Relaxed structures: CoCu

The crystal structure of CoCu at 10 GPa was changed from Cmmm to CuPt type or CsCl type. The composition was held, and the atoms and the lattice relaxed at 10 GPa within each structure's symmetry.

CoCu (R-3m), at 10 GPa, spin-polarized, relaxed in PBEsol (VASP):
{"group": "R-3m", "cell": {"a": 2.425, "c": 12.227}, "sites": [["Co", "3a", 0, 0, 0], ["Cu", "3b", 0, 0, 0.5]]}

CoCu (Pm-3m), at 10 GPa, spin-polarized, relaxed in PBEsol (VASP):
{"group": "Pm-3m", "cell": {"a": 2.749}, "sites": [["Co", "1a", 0, 0, 0], ["Cu", "1b", 0.5, 0.5, 0.5]]}
